Relaxed structures: GaP

Hydrostatic pressure was applied to GaP. The atoms and the lattice relaxed at each pressure.

GaP (P63mc), relaxed in PBEsol+D4 (our DFT code):
{"group": "P6_3mc", "cell": {"a": 3.806, "c": 6.276}, "sites": [["Ga", "2b", "1/3", "2/3", 0.0011], ["P", "2b", "1/3", "2/3", 0.3749]]}

GaP (P63mc), relaxed in WC (SIESTA):
{"group": "P6_3mc", "cell": {"a": 3.859, "c": 6.361}, "sites": [["Ga", "2b", "1/3", "2/3", 0.001], ["P", "2b", "1/3", "2/3", 0.375]]}

GaP (P63mc), at 0.5 GPa, relaxed in r2SCAN (our DFT code):
{"group": "P6_3mc", "cell": {"a": 3.835, "c": 6.326}, "sites": [["Ga", "2b", "1/3", "2/3", 0.0011], ["P", "2b", "1/3", "2/3", 0.3749]]}

GaP (P63mc), at 0.5 GPa, relaxed in PBEsol (VASP):
{"group": "P6_3mc", "cell": {"a": 3.823, "c": 6.304}, "sites": [["Ga", "2b", "1/3", "2/3", 0.0011], ["P", "2b", "1/3", "2/3", 0.3749]]}

GaP (P63mc), at 0.5 GPa, relaxed in PBEsol+D4 (our DFT code):
{"group": "P6_3mc", "cell": {"a": 3.799, "c": 6.265}, "sites": [["Ga", "2b", "1/3", "2/3", 0.0012], ["P", "2b", "1/3", "2/3", 0.3748]]}

GaP (P63mc), at 0.5 GPa, relaxed in WC (SIESTA):
{"group": "P6_3mc", "cell": {"a": 3.851, "c": 6.349}, "sites": [["Ga", "2b", "1/3", "2/3", 0.0011], ["P", "2b", "1/3", "2/3", 0.3749]]}

GaP (P63mc), at 1 GPa, relaxed in r2SCAN (our DFT code):
{"group": "P6_3mc", "cell": {"a": 3.828, "c": 6.315}, "sites": [["Ga", "2b", "1/3", "2/3", 0.0012], ["P", "2b", "1/3", "2/3", 0.3748]]}

GaP (P63mc), at 1 GPa, relaxed in PBEsol (VASP):
{"group": "P6_3mc", "cell": {"a": 3.816, "c": 6.293}, "sites": [["Ga", "2b", "1/3", "2/3", 0.0011], ["P", "2b", "1/3", "2/3", 0.3749]]}

GaP (P63mc), at 1 GPa, relaxed in PBEsol+D4 (our DFT code):
{"group": "P6_3mc", "cell": {"a": 3.792, "c": 6.254}, "sites": [["Ga", "2b", "1/3", "2/3", 0.0012], ["P", "2b", "1/3", "2/3", 0.3748]]}

GaP (P63mc), at 1 GPa, relaxed in WC (SIESTA):
{"group": "P6_3mc", "cell": {"a": 3.843, "c": 6.339}, "sites": [["Ga", "2b", "1/3", "2/3", 0.0011], ["P", "2b", "1/3", "2/3", 0.3749]]}

GaP (P63mc), at 1.5 GPa, relaxed in r2SCAN (our DFT code):
{"group": "P6_3mc", "cell": {"a": 3.821, "c": 6.304}, "sites": [["Ga", "2b", "1/3", "2/3", 0.0012], ["P", "2b", "1/3", "2/3", 0.3748]]}

GaP (P63mc), at 1.5 GPa, relaxed in PBEsol (VASP):
{"group": "P6_3mc", "cell": {"a": 3.809, "c": 6.281}, "sites": [["Ga", "2b", "1/3", "2/3", 0.0011], ["P", "2b", "1/3", "2/3", 0.3749]]}

GaP (P63mc), at 1.5 GPa, relaxed in PBEsol+D4 (our DFT code):
{"group": "P6_3mc", "cell": {"a": 3.785, "c": 6.244}, "sites": [["Ga", "2b", "1/3", "2/3", 0.0012], ["P", "2b", "1/3", "2/3", 0.3748]]}

GaP (P63mc), at 1.5 GPa, relaxed in WC (SIESTA):
{"group": "P6_3mc", "cell": {"a": 3.835, "c": 6.328}, "sites": [["Ga", "2b", "1/3", "2/3", 0.0012], ["P", "2b", "1/3", "2/3", 0.3748]]}

GaP (P63mc), at 2 GPa, relaxed in PBEsol+D4 (our DFT code):
{"group": "P6_3mc", "cell": {"a": 3.778, "c": 6.234}, "sites": [["Ga", "2b", "1/3", "2/3", 0.0012], ["P", "2b", "1/3", "2/3", 0.3748]]}

GaP (P63mc), at 2 GPa, relaxed in r2SCAN+D4 (our DFT code):
{"group": "P6_3mc", "cell": {"a": 3.799, "c": 6.27}, "sites": [["Ga", "2b", "1/3", "2/3", 0.0012], ["P", "2b", "1/3", "2/3", 0.3748]]}

GaP (P63mc), at 2 GPa, relaxed in WC (SIESTA):
{"group": "P6_3mc", "cell": {"a": 3.827, "c": 6.317}, "sites": [["Ga", "2b", "1/3", "2/3", 0.0012], ["P", "2b", "1/3", "2/3", 0.3748]]}
